Magnetic moments of BaLaNi3O7 (Cm)

The starting structure is that of SrPrAl3O7 (Cmm2), with Al replaced by Ni, Sr replaced by Ba, and Pr replaced by La.

Method
VASP relaxed the atoms and the lattice in PBE+U, with PBE PAW potentials (O, Ni_pv, Ba_sv_GW, La), a 520 eV cutoff, Gaussian smearing of 0.05 eV, U = 6.2 eV on Ni d and 3×3×4 k-points along the computed cell's own vectors. r2SCAN was run once at that geometry, with no U, from the same starting spins. The spins are collinear and spin–orbit coupling is left out, so no moment has an orbital part. An atom's moment is the part within a sphere round it, so the atoms' moments needn't add up to the cell's. In a test, such moments on V to Ni lay typically 0.2 to 0.4 μB from measured ordered moments. In a test, a search of spin orders like the one below ended with antiparallel spins for three in four known antiferromagnets, and with parallel ones for seven in eight ferromagnets.

Computing times, on virtual CPUs of a shared server
Method | k-points | Work | Runs | Total CPU time
PBE+U (VASP) | 3×3×4 | 1 cell of 24 atoms, relaxed | 14 | 12 h
r2SCAN (VASP) | 3×3×4 | 1 cell of 24 atoms, fixed geometry | 1 | 2 h
A total includes any relaxation, mostly from another method's geometry, and further runs for band edges, spin states, other properties or references, whose cells and meshes can differ.

The relaxed crystal lies within 0.1 Å of the higher symmetry Cmm2. In a test of crystals so near a higher symmetry, about one in twenty had stopped over 1 meV per atom short of its minimum. The PBE+U formation energy is against the pure elements, each relaxed by the same method but with no U on Ni. It includes the fitted corrections of Wang et al. (2021) that the Materials Project uses: −0.687 eV for each O and −2.541 eV for each Ni. In a test on known compounds, such values lay typically 0.05 eV per atom from measured enthalpies, and over 0.18 in one case of ten. It doesn't show whether the crystal is stable against other compounds.

Results
Property | Method and value
Net spin moment of the 24-atom cell | PBE+U gives 0.00 μB, r2SCAN gives 0.00 μB
Formation energy | PBE+U gives −1.891 eV/atom
Volume | PBE+U gives 15.05 Å³ per atom

In PBE+U the state given has antiparallel spins that cancel, and a gap at the computed k-points. Its spins started with sizes of 1 μB on Ni. The crystal was first relaxed from a start with parallel spins, and two other patterns of signs were then tried at that geometry. The lower lay 92 meV per atom of Ni below the first state, so it was relaxed in its turn and is the one given. The first had parallel spins, with a net moment of 18.00 μB for this cell. An order that wasn't tried may lie lower. The relaxation kept the symmetry of the atoms and their starting spins. Any distortions of under 0.02 Å were then averaged out. The crystal started in the space group Cmm2 and ended in Cm. That change may belong to this one state at 0 K, and need not be seen in a sample.

Structure
The crystal is monoclinic, Cm (No. 8), with a = 11.481 Å, b = 11.683 Å, c = 5.386 Å, β = 90.1°. These and the sites are of the conventional cell, and the computed one has 24 atoms.

Element | Site | Position | Spin moment in PBE+U (μB) | Spin moment in r2SCAN (μB)
O | 4b | 0.0003, 0.3756, 0.2997 | 0.22 | 0.25
O | 2a | 0.8429, 0, 0.6989 | 0.23 | 0.26
O | 2a | 0.1572, 0, 0.7025 | −0.24 | −0.28
O | 2a | 0.9997, 0, 0.1481 | −0.02 | −0.02
O | 2a | 0.5014, 0, 0.7852 | 0.23 | 0.28
O | 4b | 0.1285, 0.2977, 0.8104 | 0.01 | 0.02
O | 4b | 0.2834, 0.3764, 0.2047 | 0.00 | −0.01
O | 4b | 0.3710, 0.2004, 0.8098 | 0.01 | 0.01
O | 4b | 0.2169, 0.1236, 0.2124 | −0.30 | −0.37
Ni | 4b | 0.0003, 0.3620, 0.9656 | 2.02 | 1.81
Ni | 2a | 0.8504, 0, 0.0312 | 2.00 | 1.76
Ni | 2a | 0.1485, 0, 0.0337 | −2.03 | −1.84
Ni | 4b | 0.2498, 0.2488, 0.0073 | −2.05 | −1.82
Ba | 4b | 0.4999, 0.3363, 0.5033 | 0.00 | 0.00
La | 2a | 0.6620, 0, 0.4852 | 0.01 | 0.00
La | 2a | 0.3380, 0, 0.4890 | −0.02 | −0.01